Crystal record: Na2TaNbS6 (Fm-3m)

Na2TaNbS6 was derived from K2TaNbO6 (Pmm2; itself made from KNbO3 by substitution) by replacing O by S, then relaxing it anew from a structure of space group Fm-3m, then replacing K by Na.

How was it computed?
We optimised the atoms and lattice with plane-wave PBE in VASP, keeping the symmetry. For comparison we relaxed it with the machine-learned potential PET-MAD-S 1.6+D3(BJ).

Computing times, on virtual CPUs of a shared server
Method | k-points | One run
PBE (VASP) | 4×4×4 | 76 s on 1 CPU
r2SCAN (VASP) | 4×4×4 | 3.8 min on 1 CPU
PET-MAD-S 1.6+D3(BJ) | n/a | under 1 s on 1 CPU
One run is the wall time to compute the 10-atom cell from scratch, at fixed geometry with those k-points, plus any analysis of its bands, orbitals and charges, which differs between methods.

A machine-learned potential finds that this structure, once disturbed, distorts and gains at least 109 meV per atom. The formation energy's elemental references include the S8 molecule.

Where are the atoms?
The crystal is cubic (Fm-3m). Its primitive cell in fractional coordinates:
a, b, c = 6.837, 6.837, 6.837 Å; α, β, γ = 60°, 60°, 60°
S 0.7496 0.2504 0.2504
S 0.2504 0.7496 0.7496
S 0.2504 0.7496 0.2504
S 0.7496 0.2504 0.7496
S 0.2504 0.2504 0.7496
S 0.7496 0.7496 0.2504
Na 0.25 0.25 0.25
Na 0.75 0.75 0.75
Nb 0 0 0
Ta 0.5 0.5 0.5

Ta has 6 S at 2.41 Å; Nb has 6 S at 2.42 Å.

What does the calculation predict?
Formation energy (eV/atom): PBE gives −0.832, PET-MAD-S 1.6+D3(BJ) gives −1.085
Volume per atom (Å³): PBE gives 22.59, PET-MAD-S 1.6+D3(BJ) gives 22.19
Highest TO phonon at Γ (cm⁻¹): PBE gives 485, PET-MAD-S 1.6+D3(BJ) gives 494

It has no band gap in PBE.

What is known of its stability?
At 0 K, PBE finds it unstable, with imaginary vibration at the zone centre (down to 97i cm⁻¹).